Relaxed structures: MgZnO2

A uniaxial stress strained MgZnO2 along [0001]. Positive strain is tensile. Indices refer to the conventional cell of the ordered crystal (P-3m1). On the cubic axes of the simpler crystal in which Mg and Zn aren't told apart, [0001] is of the type <111>. The atoms and the rest of the lattice relaxed, so that the only stress is the imposed one.

MgZnO2 (P-3m1), relaxed in r2SCAN (VASP):
{"group": "P-3m1", "cell": {"a": 2.996, "c": 14.686}, "sites": [["Mg", "1b", 0, 0, 0.5], ["Mg", "2d", "1/3", "2/3", 0.6645], ["O", "2c", 0, 0, 0.2552], ["O", "2d", "1/3", "2/3", 0.4178], ["O", "2d", "1/3", "2/3", 0.9153], ["Zn", "1a", 0, 0, 0], ["Zn", "2d", "1/3", "2/3", 0.1694]]}

MgZnO2 (P-3m1), relaxed in LDA (SIESTA):
{"group": "P-3m1", "cell": {"a": 2.967, "c": 14.494}, "sites": [["Mg", "1b", 0, 0, 0.5], ["Mg", "2d", "1/3", "2/3", 0.6665], ["O", "2c", 0, 0, 0.2523], ["O", "2d", "1/3", "2/3", 0.4167], ["O", "2d", "1/3", "2/3", 0.9163], ["Zn", "1a", 0, 0, 0], ["Zn", "2d", "1/3", "2/3", 0.1675]]}

MgZnO2 (P-3m1), -0.5% uniaxial strain along [0001], relaxed in r2SCAN (VASP):
{"group": "P-3m1", "cell": {"a": 3.0, "c": 14.612}, "sites": [["Mg", "1b", 0, 0, 0.5], ["Mg", "2d", "1/3", "2/3", 0.6645], ["O", "2c", 0, 0, 0.2551], ["O", "2d", "1/3", "2/3", 0.4178], ["O", "2d", "1/3", "2/3", 0.9153], ["Zn", "1a", 0, 0, 0], ["Zn", "2d", "1/3", "2/3", 0.1693]]}

MgZnO2 (P-3m1), -0.5% uniaxial strain along [0001], relaxed in PBEsol (VASP):
{"group": "P-3m1", "cell": {"a": 3.004, "c": 14.619}, "sites": [["Mg", "1b", 0, 0, 0.5], ["Mg", "2d", "1/3", "2/3", 0.6651], ["O", "2c", 0, 0, 0.2544], ["O", "2d", "1/3", "2/3", 0.4175], ["O", "2d", "1/3", "2/3", 0.9155], ["Zn", "1a", 0, 0, 0], ["Zn", "2d", "1/3", "2/3", 0.1689]]}

MgZnO2 (P-3m1), -0.5% uniaxial strain along [0001], relaxed in LDA (SIESTA):
{"group": "P-3m1", "cell": {"a": 2.971, "c": 14.422}, "sites": [["Mg", "1b", 0, 0, 0.5], ["Mg", "2d", "1/3", "2/3", 0.6666], ["O", "2c", 0, 0, 0.2522], ["O", "2d", "1/3", "2/3", 0.4167], ["O", "2d", "1/3", "2/3", 0.9163], ["Zn", "1a", 0, 0, 0], ["Zn", "2d", "1/3", "2/3", 0.1674]]}

MgZnO2 (P-3m1), +0.5% uniaxial strain along [0001], relaxed in r2SCAN (VASP):
{"group": "P-3m1", "cell": {"a": 2.993, "c": 14.759}, "sites": [["Mg", "1b", 0, 0, 0.5], ["Mg", "2d", "1/3", "2/3", 0.6644], ["O", "2c", 0, 0, 0.2553], ["O", "2d", "1/3", "2/3", 0.4179], ["O", "2d", "1/3", "2/3", 0.9153], ["Zn", "1a", 0, 0, 0], ["Zn", "2d", "1/3", "2/3", 0.1694]]}

MgZnO2 (P-3m1), +0.5% uniaxial strain along [0001], relaxed in PBEsol (VASP):
{"group": "P-3m1", "cell": {"a": 2.997, "c": 14.766}, "sites": [["Mg", "1b", 0, 0, 0.5], ["Mg", "2d", "1/3", "2/3", 0.6649], ["O", "2c", 0, 0, 0.2546], ["O", "2d", "1/3", "2/3", 0.4176], ["O", "2d", "1/3", "2/3", 0.9154], ["Zn", "1a", 0, 0, 0], ["Zn", "2d", "1/3", "2/3", 0.1691]]}

MgZnO2 (P-3m1), +0.5% uniaxial strain along [0001], relaxed in LDA (SIESTA):
{"group": "P-3m1", "cell": {"a": 2.963, "c": 14.567}, "sites": [["Mg", "1b", 0, 0, 0.5], ["Mg", "2d", "1/3", "2/3", 0.6665], ["O", "2c", 0, 0, 0.2524], ["O", "2d", "1/3", "2/3", 0.4168], ["O", "2d", "1/3", "2/3", 0.9162], ["Zn", "1a", 0, 0, 0], ["Zn", "2d", "1/3", "2/3", 0.1675]]}

MgZnO2 (P-3m1), +1% uniaxial strain along [0001], relaxed in r2SCAN (VASP):
{"group": "P-3m1", "cell": {"a": 2.989, "c": 14.832}, "sites": [["Mg", "1b", 0, 0, 0.5], ["Mg", "2d", "1/3", "2/3", 0.6643], ["O", "2c", 0, 0, 0.2553], ["O", "2d", "1/3", "2/3", 0.4179], ["O", "2d", "1/3", "2/3", 0.9152], ["Zn", "1a", 0, 0, 0], ["Zn", "2d", "1/3", "2/3", 0.1694]]}

MgZnO2 (P-3m1), +1% uniaxial strain along [0001], relaxed in PBEsol (VASP):
{"group": "P-3m1", "cell": {"a": 2.994, "c": 14.839}, "sites": [["Mg", "1b", 0, 0, 0.5], ["Mg", "2d", "1/3", "2/3", 0.6648], ["O", "2c", 0, 0, 0.2547], ["O", "2d", "1/3", "2/3", 0.4176], ["O", "2d", "1/3", "2/3", 0.9153], ["Zn", "1a", 0, 0, 0], ["Zn", "2d", "1/3", "2/3", 0.1692]]}

MgZnO2 (P-3m1), +1% uniaxial strain along [0001], relaxed in LDA (SIESTA):
{"group": "P-3m1", "cell": {"a": 2.96, "c": 14.64}, "sites": [["Mg", "1b", 0, 0, 0.5], ["Mg", "2d", "1/3", "2/3", 0.6664], ["O", "2c", 0, 0, 0.2524], ["O", "2d", "1/3", "2/3", 0.4168], ["O", "2d", "1/3", "2/3", 0.9162], ["Zn", "1a", 0, 0, 0], ["Zn", "2d", "1/3", "2/3", 0.1676]]}

MgZnO2 (P-3m1), +1% uniaxial strain along [0001], other dimensions held, relaxed in r2SCAN (VASP):
{"group": "P-3m1", "cell": {"a": 2.996, "c": 14.832}, "sites": [["Mg", "1b", 0, 0, 0.5], ["Mg", "2d", "1/3", "2/3", 0.6644], ["O", "2c", 0, 0, 0.2552], ["O", "2d", "1/3", "2/3", 0.4178], ["O", "2d", "1/3", "2/3", 0.9153], ["Zn", "1a", 0, 0, 0], ["Zn", "2d", "1/3", "2/3", 0.1694]]}

MgZnO2 (P-3m1), +1% uniaxial strain along [0001], other dimensions held, relaxed in PBEsol (VASP):
{"group": "P-3m1", "cell": {"a": 3.001, "c": 14.839}, "sites": [["Mg", "1b", 0, 0, 0.5], ["Mg", "2d", "1/3", "2/3", 0.6649], ["O", "2c", 0, 0, 0.2546], ["O", "2d", "1/3", "2/3", 0.4176], ["O", "2d", "1/3", "2/3", 0.9154], ["Zn", "1a", 0, 0, 0], ["Zn", "2d", "1/3", "2/3", 0.1691]]}

MgZnO2 (P-3m1), +1% uniaxial strain along [0001], other dimensions held, relaxed in LDA (SIESTA):
{"group": "P-3m1", "cell": {"a": 2.967, "c": 14.64}, "sites": [["Mg", "1b", 0, 0, 0.5], ["Mg", "2d", "1/3", "2/3", 0.6665], ["O", "2c", 0, 0, 0.2523], ["O", "2d", "1/3", "2/3", 0.4168], ["O", "2d", "1/3", "2/3", 0.9162], ["Zn", "1a", 0, 0, 0], ["Zn", "2d", "1/3", "2/3", 0.1675]]}
